Relaxed structures: LaCo2P2

Biaxial strain was applied to LaCo2P2 in the (110) plane. Positive strain is tensile. Indices refer to the conventional cell of the ordered crystal (I4/mmm). The atoms and the rest of the lattice relaxed, so that the only stress is the imposed one.

LaCo2P2 (I4/mmm), +1% biaxial strain in the (110) plane, relaxed in PBEsol (VASP):
{"group": "Fmmm", "cell": {"a": 5.156, "b": 5.25, "c": 11.488}, "sites": [["Co", "8f", 0.25, 0.25, 0.25], ["La", "4a", 0, 0, 0], ["P", "8i", 0, 0, 0.3536]]}

LaCo2P2 (I4/mmm), +2% biaxial strain in the (110) plane, relaxed in PBEsol (VASP):
{"group": "Fmmm", "cell": {"a": 5.119, "b": 5.302, "c": 11.602}, "sites": [["Co", "8f", 0.25, 0.25, 0.25], ["La", "4a", 0, 0, 0], ["P", "8i", 0, 0, 0.3528]]}

LaCo2P2 (I4/mmm), +3% biaxial strain in the (110) plane, relaxed in PBEsol (VASP):
{"group": "Fmmm", "cell": {"a": 5.086, "b": 5.354, "c": 11.716}, "sites": [["Co", "8f", 0.25, 0.25, 0.25], ["La", "4a", 0, 0, 0], ["P", "8i", 0, 0, 0.352]]}

LaCo2P2 (I4/mmm), +3% biaxial strain in the (110) plane, other dimensions held, relaxed in PBEsol (VASP):
{"group": "Fmmm", "cell": {"a": 5.198, "b": 5.354, "c": 11.716}, "sites": [["Co", "8f", 0.25, 0.25, 0.25], ["La", "4a", 0, 0, 0], ["P", "8i", 0, 0, 0.3513]]}
